Relaxed structures: AuInSn

Biaxial strain was applied to AuInSn in the (001) plane. Positive strain is tensile. Indices refer to the conventional cell of the ordered crystal (Cm). On the cubic axes of the simpler crystal in which In and Sn aren't told apart, (001) is of the type {311}. The atoms and the rest of the lattice relaxed, so that the only stress is the imposed one.

AuInSn (Cm), relaxed in LDA (GPAW):
{"group": "Cm", "cell": {"a": 15.358, "b": 4.613, "c": 6.508, "beta": 114.91}, "sites": [["Au", "2a", 0.1669, 0.5, 0.6683], ["Au", "2a", 0.3334, 0, 0.3315], ["Au", "2a", 0.4997, 0.5, 0.0002], ["In", "2a", 0.1661, 0, 0.9184], ["In", "2a", 0.1695, 0, 0.4183], ["In", "2a", 0.3312, 0.5, 0.5817], ["Sn", "2a", 0.0032, 0.5, 0.2539], ["Sn", "2a", 0.3311, 0.5, 0.0796], ["Sn", "2a", 0.4989, 0, 0.7481]]}

AuInSn (Cm), relaxed in r2SCAN (VASP):
{"group": "Cm", "cell": {"a": 15.632, "b": 4.685, "c": 6.621, "beta": 114.74}, "sites": [["Au", "2a", 0.1669, 0.5, 0.6683], ["Au", "2a", 0.3334, 0, 0.3316], ["Au", "2a", 0.4998, 0.5, 0.0002], ["In", "2a", 0.1664, 0, 0.9194], ["In", "2a", 0.1692, 0, 0.4177], ["In", "2a", 0.3314, 0.5, 0.5821], ["Sn", "2a", 0.0033, 0.5, 0.2546], ["Sn", "2a", 0.3309, 0.5, 0.0785], ["Sn", "2a", 0.4987, 0, 0.7476]]}

AuInSn (Cm), relaxed in PBEsol (CP2K):
{"group": "Cm", "cell": {"a": 15.615, "b": 4.701, "c": 6.643, "beta": 114.99}, "sites": [["Au", "2a", 0.0011, 0, 0.9998], ["Au", "2a", 0.168, 0.5, 0.6676], ["Au", "2a", 0.331, 0, 0.3326], ["In", "2a", 0.1663, 0, 0.9167], ["In", "2a", 0.169, 0, 0.419], ["In", "2a", 0.3315, 0.5, 0.5824], ["Sn", "2a", 0.0029, 0.5, 0.2533], ["Sn", "2a", 0.3313, 0.5, 0.0811], ["Sn", "2a", 0.4989, 0, 0.7474]]}

AuInSn (Cm), +1% biaxial strain in the (001) plane, relaxed in LDA (GPAW):
{"group": "Cm", "cell": {"a": 15.317, "b": 4.659, "c": 6.464, "beta": 114.01}, "sites": [["Au", "2a", 0, 0, 0.0005], ["Au", "2a", 0.167, 0.5, 0.6655], ["Au", "2a", 0.333, 0, 0.334], ["In", "2a", 0.1696, 0, 0.9196], ["In", "2a", 0.3296, 0.5, 0.0794], ["In", "2a", 0.3351, 0.5, 0.5857], ["Sn", "2a", 0.0001, 0.5, 0.7502], ["Sn", "2a", 0.1676, 0, 0.4175], ["Sn", "2a", 0.498, 0, 0.2476]]}

AuInSn (Cm), +1% biaxial strain in the (001) plane, relaxed in PBEsol (CP2K):
{"group": "Cm", "cell": {"a": 15.59, "b": 4.748, "c": 6.6, "beta": 114.16}, "sites": [["Au", "2a", 0.0013, 0, 0.0027], ["Au", "2a", 0.1681, 0.5, 0.669], ["Au", "2a", 0.3306, 0, 0.3284], ["In", "2a", 0.1653, 0, 0.4162], ["In", "2a", 0.1698, 0, 0.9191], ["In", "2a", 0.3308, 0.5, 0.0799], ["Sn", "2a", 0.0019, 0.5, 0.7526], ["Sn", "2a", 0.3324, 0.5, 0.5811], ["Sn", "2a", 0.4999, 0, 0.2509]]}

AuInSn (Cm), +2% biaxial strain in the (001) plane, relaxed in LDA (GPAW):
{"group": "Cm", "cell": {"a": 15.275, "b": 4.705, "c": 6.42, "beta": 112.93}, "sites": [["Au", "2a", 0.0001, 0, 0.9997], ["Au", "2a", 0.1671, 0.5, 0.6664], ["Au", "2a", 0.3328, 0, 0.3339], ["In", "2a", 0.1641, 0, 0.4147], ["In", "2a", 0.1712, 0, 0.9207], ["In", "2a", 0.3296, 0.5, 0.0799], ["Sn", "2a", 0.0008, 0.5, 0.2501], ["Sn", "2a", 0.0011, 0.5, 0.7522], ["Sn", "2a", 0.3333, 0.5, 0.5823]]}

AuInSn (Cm), +2% biaxial strain in the (001) plane, relaxed in PBEsol (CP2K):
{"group": "Cm", "cell": {"a": 15.547, "b": 4.795, "c": 6.561, "beta": 113.1}, "sites": [["Au", "2a", 0.0014, 0, 0.0032], ["Au", "2a", 0.1682, 0.5, 0.6695], ["Au", "2a", 0.3303, 0, 0.3274], ["In", "2a", 0.1646, 0, 0.4167], ["In", "2a", 0.1704, 0, 0.9192], ["In", "2a", 0.3301, 0.5, 0.0793], ["Sn", "2a", 0.0008, 0.5, 0.2513], ["Sn", "2a", 0.001, 0.5, 0.7527], ["Sn", "2a", 0.3332, 0.5, 0.5807]]}

AuInSn (Cm), +3% biaxial strain in the (001) plane, relaxed in LDA (GPAW):
{"group": "Cm", "cell": {"a": 15.247, "b": 4.751, "c": 6.379, "beta": 111.88}, "sites": [["Au", "2a", 0.0002, 0, 0.0001], ["Au", "2a", 0.1671, 0.5, 0.6668], ["Au", "2a", 0.3327, 0, 0.3332], ["In", "2a", 0.1634, 0, 0.4148], ["In", "2a", 0.1719, 0, 0.921], ["In", "2a", 0.3288, 0.5, 0.0794], ["Sn", "2a", 0.0001, 0.5, 0.7517], ["Sn", "2a", 0.0017, 0.5, 0.2506], ["Sn", "2a", 0.3341, 0.5, 0.5825]]}

AuInSn (Cm), +3% biaxial strain in the (001) plane, relaxed in r2SCAN (VASP):
{"group": "Cm", "cell": {"a": 15.553, "b": 4.826, "c": 6.496, "beta": 112.0}, "sites": [["Au", "2a", 0.1674, 0.5, 0.6671], ["Au", "2a", 0.3328, 0, 0.333], ["Au", "2a", 0.4998, 0.5, 0.9999], ["In", "2a", 0.1707, 0, 0.9203], ["In", "2a", 0.3286, 0.5, 0.0791], ["In", "2a", 0.3363, 0.5, 0.5854], ["Sn", "2a", 0.1663, 0, 0.417], ["Sn", "2a", 0.4987, 0, 0.7496], ["Sn", "2a", 0.4995, 0, 0.2486]]}

AuInSn (Cm), +3% biaxial strain in the (001) plane, relaxed in PBEsol (CP2K):
{"group": "Cm", "cell": {"a": 15.509, "b": 4.842, "c": 6.526, "beta": 112.07}, "sites": [["Au", "2a", 0.1699, 0.5, 0.6737], ["Au", "2a", 0.3318, 0, 0.33], ["Au", "2a", 0.4985, 0.5, 0.9963], ["In", "2a", 0.1706, 0, 0.9214], ["In", "2a", 0.329, 0.5, 0.0807], ["In", "2a", 0.336, 0.5, 0.583], ["Sn", "2a", 0.166, 0, 0.4195], ["Sn", "2a", 0.4983, 0, 0.748], ["Sn", "2a", 0.5, 0, 0.2475]]}

AuInSn (Cm), +3% biaxial strain in the (001) plane, other dimensions held, relaxed in LDA (GPAW):
{"group": "Cm", "cell": {"a": 15.582, "b": 4.751, "c": 6.544, "beta": 113.69}, "sites": [["Au", "2a", 0, 0, 0.9993], ["Au", "2a", 0.1671, 0.5, 0.6663], ["Au", "2a", 0.3328, 0, 0.3346], ["In", "2a", 0.1648, 0, 0.4141], ["In", "2a", 0.1705, 0, 0.921], ["In", "2a", 0.3305, 0.5, 0.0804], ["Sn", "2a", 0.002, 0.5, 0.7527], ["Sn", "2a", 0.3323, 0.5, 0.5823], ["Sn", "2a", 0.4998, 0, 0.2494]]}

AuInSn (Cm), +3% biaxial strain in the (001) plane, other dimensions held, relaxed in PBEsol (CP2K):
{"group": "Cm", "cell": {"a": 15.85, "b": 4.842, "c": 6.677, "beta": 113.79}, "sites": [["Au", "2a", 0.1698, 0.5, 0.6724], ["Au", "2a", 0.3318, 0, 0.3306], ["Au", "2a", 0.4985, 0.5, 0.9968], ["In", "2a", 0.1692, 0, 0.9205], ["In", "2a", 0.3301, 0.5, 0.0807], ["In", "2a", 0.3348, 0.5, 0.5838], ["Sn", "2a", 0.0001, 0.5, 0.7492], ["Sn", "2a", 0.1677, 0, 0.4192], ["Sn", "2a", 0.4981, 0, 0.2468]]}
